Computed properties of Cs3RbAuBr3 (Amm2)

This crystal was modelled from Cs4AuBr3 (Cmmm) by replacing 25% of the Cs by Rb in an ordered pattern.

How was it computed?
Structure relaxed by r2SCAN in our DFT code. Also run on that structure: the hybrid HSE06 (Quantum ESPRESSO). Relaxed separately: PBEsol (our DFT code).

Computing times, on virtual CPUs of a shared AMD EPYC server
Method | k-points | One run
r2SCAN (our DFT code) | 3×3×6 | 81 s on 1 CPU
PBEsol (our DFT code) | 3×3×6 | 44 s on 1 CPU
r2SCAN+D4 (our DFT code) | 3×3×6 | 45 s on 1 CPU
HSE06 (Quantum ESPRESSO) | 2×2×3 | not given
One run is the wall time to compute the 8-atom cell from scratch, at fixed geometry with those k-points, plus any analysis of its bands, orbitals and charges, which differs between methods.

The HSE06 k-mesh misses a band edge, which was reached by a step of 0.09 eV along the r2SCAN bands. The formation energy's elemental references include the Br2 molecule.

Where are the atoms?
data_Cs3RbAuBr3
_symmetry_space_group_name_H-M 'Amm2'
_symmetry_Int_Tables_number 38
_cell_length_a 5.103
_cell_length_b 14.413
_cell_length_c 10.247
_cell_angle_alpha 90
_cell_angle_beta 90
_cell_angle_gamma 90
loop_
_atom_site_label
_atom_site_fract_x
_atom_site_fract_y
_atom_site_fract_z
Br1 0.5 0 0.0093
Br2 0 0.2444 0.2503
Rb1 0 0 0.2464
Cs1 0 0 0.7505
Cs2 0.5 0.2508 0.0003
Au1 0.5 0 0.4925

What is known of its stability?
At 0 K, r2SCAN finds a vibration that is very soft or unstable. Its r2SCAN energy of mixing from Cs4AuBr3 and Rb4AuBr3 in the Cmmm structure is +4 meV/atom.

What does the calculation predict?
Band gap (eV): r2SCAN gives 3.68, HSE06 gives 3.98, PBEsol gives 3.37
Formation energy (eV/atom): r2SCAN gives −1.649, PBEsol gives −1.439
Volume per atom (Å³): r2SCAN gives 47.10, PBEsol gives 44.81
Bulk modulus (GPa): PBEsol gives 12

In r2SCAN the gap is nearly direct; the valence edge is mainly Au s; the conduction edge is mainly Rb s, Cs s, Cs d and Au p. BEEF-vdW in the program VASP disagrees on the volume per atom, giving 50.94 Å³.